Relaxed structures: Hf4ZrS10

The amount of As in a sheet of Hf4ZrS10 was varied, by putting it in place of one S atom (site 3 of 3) in cells of 30 and 15 atoms. In each cell the atoms and the in-plane lattice relaxed.

A sheet of Hf4ZrS10, relaxed in PBEsol (VASP):
15
Lattice="6.233 0 0 -3.1165 8.9968 0 0 0 16.0106" pbc="T T F"
S 2.098 0 6.558
S 5.186 1.818 6.558
S 2.075 3.598 6.562
S -1.041 5.399 6.562
S 2.07 7.179 6.558
Zr 0 0 8.005
Hf 3.117 1.803 8.005
Hf 0 3.602 8.005
Hf 3.117 5.394 8.005
Hf 0 7.194 8.005
S 4.158 3.598 9.448
S 1.041 5.399 9.448
S 4.135 0 9.453
S 1.047 1.818 9.453
S -2.07 7.179 9.453

As substituting for S (site 3 of 3) in a sheet of Hf4ZrS10, 5% As, spin-polarized, relaxed in PBEsol (VASP):
30
Lattice="3.1061 8.9824 0 -12.4247 0.0001 0 0 0 16.0106" pbc="T T F"
S -10.356 0.001 6.51
S -7.234 1.813 6.535
S -10.369 3.608 6.535
S -7.258 5.381 6.523
S -4.118 7.16 6.541
S -1.051 1.82 6.557
S -4.132 3.589 6.556
S -1.031 5.388 6.569
S 2.044 7.172 6.55
S -1.025 8.981 6.572
Hf -9.312 1.799 7.945
Hf -6.204 7.184 7.941
Zr -6.24 0.003 8.038
Hf -3.115 1.798 8.019
Hf -6.212 3.603 7.991
Hf 0.005 3.595 8.014
Hf -9.312 5.384 7.987
Hf -3.108 5.384 8.017
Hf -0.009 7.186 8.024
Zr -9.317 8.979 7.993
S -11.359 1.796 9.445
S -8.285 3.595 9.428
S -5.183 5.395 9.437
S -8.254 7.176 9.437
S -2.084 0 9.464
S -5.177 1.838 9.469
S -2.06 3.587 9.465
S 1.052 5.388 9.455
S -2.068 7.155 9.476
As -8.327 0.001 9.671

As substituting for S (site 3 of 3) in a sheet of Hf4ZrS10, 10% As, spin-polarized, relaxed in PBEsol (VASP):
15
Lattice="6.2205 0 0 -3.1102 8.9367 0 0 0 16.0106" pbc="T T F"
S 2.075 0 6.509
S 5.181 1.829 6.53
S 2.064 3.586 6.542
S -1.046 5.35 6.542
S 2.071 7.108 6.53
Zr 6.206 0 7.986
Hf 3.104 1.784 7.958
Hf 0.004 3.578 8.015
Hf 3.114 5.359 8.015
Hf -0.006 7.153 7.958
S 1.054 1.801 9.457
S 4.153 3.553 9.454
S 1.042 5.384 9.454
S -2.056 7.136 9.457
As 4.141 0 9.673
